Relaxed structures: Ta4VMoC4

In Ta4VMoC4, one Ta atom in 12 (site 2 of 2) was replaced by Sc, Zr or W. All runs used one cell of 30 atoms, in which the atoms and the lattice relaxed.

Ta4VMoC4 (P-1), relaxed in HSE06:
{"group": "P-1", "cell": {"a": 3.088, "b": 5.359, "c": 7.48, "alpha": 83.19, "beta": 78.11, "gamma": 90.0}, "sites": [["C", "2i", 0.0836, 0.6881, 0.8332], ["C", "2i", 0.4149, 0.7984, 0.1702], ["Mo", "1a", 0, 0, 0], ["Ta", "2i", 0.1667, 0.3889, 0.6675], ["Ta", "2i", 0.3346, 0.1123, 0.3302], ["V", "1e", 0.5, 0.5, 0]]}

Sc substituting for Ta (site 2 of 2) in Ta4VMoC4 (P-1), 1 in 12, relaxed in r2SCAN:
30
Lattice="0.6644 3.1135 -5.3582 -7.349 -1.5558 -0.002 -0.6652 6.2251 5.357" pbc="T T T"
C -0.75 3.113 -3.728
Ta -4.533 1.543 -3.285
V 0.311 4.662 -2.667
V 0.323 1.552 -2.648
Sc -2.228 3.114 -2.099
Ta -2.176 6.222 -2.087
C -5.907 1.552 -1.663
C -5.909 4.674 -1.663
C -1.111 1.533 -1.058
C -1.11 4.695 -1.055
C -1.135 7.783 -1.079
Ta -4.813 0.007 -0.592
Ta -4.875 3.118 -0.59
Ta -4.825 6.217 -0.608
Mo -0.01 3.103 -0.02
Mo -7.339 4.691 -0.003
Ta -2.494 1.548 0.596
Ta -2.499 4.669 0.598
Ta -2.497 7.788 0.604
C -6.223 -0.009 1.062
C -6.225 3.12 1.072
C -6.197 6.231 1.08
C -1.45 3.11 1.659
C -1.447 6.227 1.663
Ta -5.216 1.57 2.073
Ta -5.176 4.675 2.09
V -0.341 4.679 2.702
Ta -2.847 6.227 3.264
C -6.54 4.671 3.693
Mo -7.992 4.656 5.32

Sc substituting for Ta (site 2 of 2) in Ta4VMoC4 (P-1), 1 in 12, relaxed in PBEsol:
30
Lattice="0.6603 3.0942 -5.3235 -7.3086 -1.5462 -0.0026 -0.6612 6.1869 5.3225" pbc="T T T"
C -0.743 3.094 -3.697
Ta -4.504 1.534 -3.263
V 0.316 4.634 -2.654
V 0.323 1.544 -2.64
Sc -2.212 3.095 -2.084
Ta -2.163 6.184 -2.074
C -5.881 1.544 -1.654
C -5.886 4.644 -1.654
C -1.101 1.529 -1.054
C -1.1 4.661 -1.051
C -1.122 7.734 -1.071
Ta -4.793 0.008 -0.589
Ta -4.849 3.099 -0.586
Ta -4.803 6.178 -0.605
Mo -0.008 3.086 -0.015
Mo -7.302 4.661 -0.002
Ta -2.478 1.539 0.593
Ta -2.484 4.64 0.595
Ta -2.483 7.739 0.599
C -6.195 -0.009 1.056
C -6.197 3.1 1.065
C -6.172 6.192 1.072
C -1.433 3.092 1.65
C -1.431 6.188 1.652
Ta -5.183 1.56 2.061
Ta -5.147 4.645 2.076
V -0.337 4.648 2.68
Ta -2.828 6.189 3.244
C -6.515 4.643 3.668
Mo -7.95 4.628 5.292

Sc substituting for Ta (site 2 of 2) in Ta4VMoC4 (P-1), 1 in 12, relaxed in HSE06:
30
Lattice="0.6626 3.0999 -5.3411 -7.3171 -1.5484 -0.0002 -0.6643 6.1985 5.3401" pbc="T T T"
C -0.728 3.098 -3.709
Ta -4.525 1.537 -3.279
V 0.317 1.536 -2.606
V 0.308 4.647 -2.641
Sc -2.215 3.1 -2.093
Ta -2.164 6.195 -2.078
C -5.891 1.545 -1.659
C -5.893 4.655 -1.663
C -1.104 1.529 -1.062
C -1.1 4.67 -1.058
C -1.121 7.75 -1.077
Ta -4.797 0.008 -0.589
Ta -4.863 3.105 -0.591
Ta -4.817 6.192 -0.609
Mo -0.004 3.089 -0.028
Mo -7.303 4.67 -0.013
Ta -2.465 1.542 0.599
Ta -2.47 4.648 0.599
Ta -2.467 7.755 0.609
C -6.21 -0.008 1.06
C -6.213 3.106 1.07
C -6.187 6.206 1.078
C -1.428 3.098 1.66
C -1.426 6.2 1.667
Ta -5.2 1.565 2.063
Ta -5.164 4.656 2.078
V -0.344 4.662 2.708
Ta -2.841 6.199 3.256
C -6.519 4.653 3.677
Mo -7.958 4.641 5.284

Zr substituting for Ta (site 2 of 2) in Ta4VMoC4 (P-1), 1 in 12, relaxed in r2SCAN:
30
Lattice="0.6633 3.1175 -5.364 -7.3619 -1.5588 -0.0058 -0.6626 6.232 5.3624" pbc="T T T"
C -0.751 3.112 -3.741
Ta -4.546 1.544 -3.29
V 0.327 4.687 -2.688
Zr -2.232 3.117 -2.101
Ta -2.181 6.241 -2.093
C -5.921 1.552 -1.667
C -5.92 4.682 -1.669
C -1.11 1.525 -1.059
C -1.111 4.708 -1.053
C -1.13 7.793 -1.082
Ta -4.827 0.008 -0.593
Ta -4.887 3.12 -0.595
Ta -4.832 6.226 -0.61
Mo -0.003 3.104 0
Mo -7.355 4.695 -0.005
Ta -2.503 1.553 0.595
Ta -2.506 4.679 0.608
Ta -2.501 7.786 0.59
C -6.232 -0.008 1.063
C -6.24 3.126 1.074
C -6.212 6.231 1.072
C -1.454 3.117 1.662
C -1.447 6.235 1.666
Ta -5.213 1.575 2.075
Ta -5.176 4.677 2.088
V -0.335 4.684 2.701
V -0.335 7.768 2.706
Ta -2.853 6.22 3.266
C -6.55 4.673 3.695
Mo -8.014 4.664 5.324

Zr substituting for Ta (site 2 of 2) in Ta4VMoC4 (P-1), 1 in 12, relaxed in PBEsol:
30
Lattice="0.659 3.0974 -5.3288 -7.324 -1.5485 -0.0068 -0.6587 6.1922 5.3274" pbc="T T T"
C -0.743 3.092 -3.709
Ta -4.519 1.534 -3.268
V 0.327 4.652 -2.668
Zr -2.221 3.097 -2.086
Ta -2.17 6.201 -2.08
C -5.898 1.544 -1.659
C -5.899 4.651 -1.66
C -1.099 1.519 -1.054
C -1.117 7.742 -1.073
C -1.101 4.674 -1.048
Ta -4.808 0.008 -0.592
Ta -4.862 3.1 -0.591
Ta -4.812 6.185 -0.607
Mo -0.005 3.088 -0.001
Mo -7.319 4.664 -0.004
Ta -2.486 1.543 0.592
Ta -2.492 4.649 0.605
Ta -2.488 7.736 0.586
C -6.207 -0.007 1.055
C -6.215 3.106 1.065
C -6.189 6.191 1.063
C -1.437 3.097 1.652
C -1.431 6.195 1.656
Ta -5.185 1.564 2.061
Ta -5.149 4.647 2.074
V -0.332 4.654 2.68
V -0.332 7.724 2.679
Ta -2.835 6.181 3.246
C -6.527 4.644 3.669
Mo -7.97 4.633 5.295

W substituting for Ta (site 2 of 2) in Ta4VMoC4 (P-1), 1 in 12, relaxed in r2SCAN (doubtful: the cells may differ in a second way, such as a distortion that only some of them made, so their differences needn't come from the stated change):
30
Lattice="0.6613 3.0922 -5.3258 -7.3452 -1.5466 -0.0066 -0.6601 6.1814 5.3242" pbc="T T T"
C -0.789 3.095 -3.652
Ta -4.481 1.553 -3.255
V 0.309 1.572 -2.621
V 0.308 4.62 -2.605
W -2.196 3.093 -2.067
Ta -2.207 6.174 -2.083
C -5.888 1.548 -1.664
C -5.876 4.635 -1.661
C -1.151 1.557 -1.079
C -1.148 4.628 -1.086
C -1.146 7.727 -1.075
Ta -4.83 -0.005 -0.61
Ta -4.798 3.089 -0.609
Ta -4.807 6.187 -0.6
Mo -0.004 3.093 -0.053
Mo -7.328 4.644 -0.053
Ta -2.513 1.543 0.599
Ta -2.503 4.631 0.589
Ta -2.516 7.736 0.605
C -6.225 0.001 1.061
C -6.217 3.086 1.054
C -6.234 6.182 1.058
C -1.434 6.185 1.649
C -1.431 3.085 1.653
Ta -5.149 1.534 2.063
Ta -5.164 4.636 2.063
V -0.34 4.625 2.719
Ta -2.859 6.192 3.25
C -6.562 4.633 3.661
Mo -7.966 4.627 5.297

W substituting for Ta (site 2 of 2) in Ta4VMoC4 (P-1), 1 in 12, relaxed in PBEsol:
30
Lattice="0.6543 3.0742 -5.2843 -7.3139 -1.5385 -0.0128 -0.6521 6.1461 5.2832" pbc="T T T"
Mo -6.646 1.537 -5.293
C -0.787 3.077 -3.629
Ta -4.462 1.544 -3.229
V 0.324 1.55 -2.634
V 0.319 4.602 -2.627
W -2.17 3.072 -2.057
Ta -2.188 6.138 -2.065
C -5.882 1.538 -1.656
C -5.87 4.608 -1.654
C -1.134 1.548 -1.07
C -1.127 4.599 -1.076
C -1.125 7.683 -1.063
Ta -4.817 -0.004 -0.606
Ta -4.789 3.071 -0.607
Ta -4.802 6.153 -0.599
Mo -0.004 3.075 -0.018
Mo -7.305 4.609 -0.025
Ta -2.51 1.536 0.589
Ta -2.5 4.603 0.579
Ta -2.508 7.689 0.596
C -6.191 3.065 1.045
C -6.205 6.147 1.05
C -6.197 0.003 1.053
C -1.423 3.068 1.64
C -1.426 6.147 1.638
Ta -5.128 4.608 2.047
Ta -5.114 1.526 2.051
V -0.329 4.604 2.651
Ta -2.841 6.155 3.222
C -6.545 4.608 3.629
